Relaxed structures: MnGe4S5

In MnGe4S5, the spins of the Mn atoms were started parallel, alternating in sign from one plane of Mn to the next, or absent. The atoms, the lattice and the sizes of the moments relaxed in each state.

MnGe4S5 (I4), spins ferromagnetic, relaxed in PBEsol (our DFT code):
{"group": "I4", "cell": {"a": 8.366, "c": 5.31}, "sites": [["Ge", "8c", 0.1041, 0.2971, 0.498], ["Mn", "2a", 0, 0, 0.0024], ["S", "2a", 0, 0, 0.5138], ["S", "8c", 0.0964, 0.2879, 0.0192]]}

MnGe4S5 (I4), spins ferromagnetic, relaxed in rev-vdW-DF2 (VASP):
{"group": "I4", "cell": {"a": 8.492, "c": 5.412}, "sites": [["Ge", "8c", 0.1046, 0.2964, 0.4941], ["Mn", "2a", 0, 0, 0.9967], ["S", "2a", 0, 0, 0.5185], ["S", "8c", 0.0974, 0.2854, 0.0234]]}

MnGe4S5 (I4), spins alternating (001) planes, relaxed in PBEsol (our DFT code):
{"group": "I4", "cell": {"a": 8.346, "c": 5.344}, "sites": [["Ge", "8c", 0.1044, 0.2969, 0.4956], ["Mn", "2a", 0, 0, 0.9979], ["S", "2a", 0, 0, 0.516], ["S", "8c", 0.0981, 0.2871, 0.0222]]}

MnGe4S5 (started in I4), spins alternating (110) planes, relaxed in PBEsol (our DFT code):
{"group": "C2", "cell": {"a": 11.802, "b": 5.34, "c": 8.347, "beta": 134.98}, "sites": [["Ge", "4c", 0.1043, 0.5042, 0.401], ["Ge", "4c", 0.2028, 0.0041, 0.8072], ["Mn", "2a", 0, 0.0022, 0], ["S", "2a", 0, 0.4838, 0], ["S", "4c", 0.0977, 0.9783, 0.3848], ["S", "4c", 0.2128, 0.4778, 0.8107]]}

MnGe4S5 (started in I4), spins alternating (101) planes, relaxed in PBEsol (our DFT code):
20
Lattice="6.4713 0.0055 0.0045 -1.0814 6.3716 -0.0071 3.2149 -2.7136 8.9579" pbc="T T T"
Mn 6.45 0.024 0.05
S 2.036 1.422 0.508
Ge 4.344 2.935 0.906
S -0.085 4.477 1.351
Ge 3.227 -0.503 1.781
S 5.362 0.937 2.296
Ge 1.074 2.339 2.699
S 3.24 3.78 3.258
Ge 5.342 5.283 3.567
S 2.202 0.464 4.11
Mn 4.281 1.85 4.524
S 6.338 3.253 4.986
Ge 3.257 -1.611 5.386
S 5.299 -0.064 5.836
Ge 7.53 1.329 6.258
S 3.193 2.764 6.769
Ge 5.376 4.17 7.177
S 8.624 -0.76 7.743
Ge 4.255 0.736 8.048
S 6.504 2.295 8.588

MnGe4S5 (I4), no spin, relaxed in PBEsol (our DFT code):
{"group": "I4", "cell": {"a": 8.149, "c": 5.387}, "sites": [["Ge", "8c", 0.1009, 0.2941, 0.4793], ["Mn", "2a", 0, 0, 0.9866], ["S", "2a", 0, 0, 0.5752], ["S", "8c", 0.0956, 0.2628, 0.0265]]}

MnGe4S5 (I4), no spin, relaxed in rev-vdW-DF2 (VASP):
{"group": "I4", "cell": {"a": 8.309, "c": 5.451}, "sites": [["Ge", "8c", 0.1023, 0.2941, 0.4802], ["Mn", "2a", 0, 0, 0.9881], ["S", "2a", 0, 0, 0.5727], ["S", "8c", 0.0965, 0.2625, 0.0259]]}
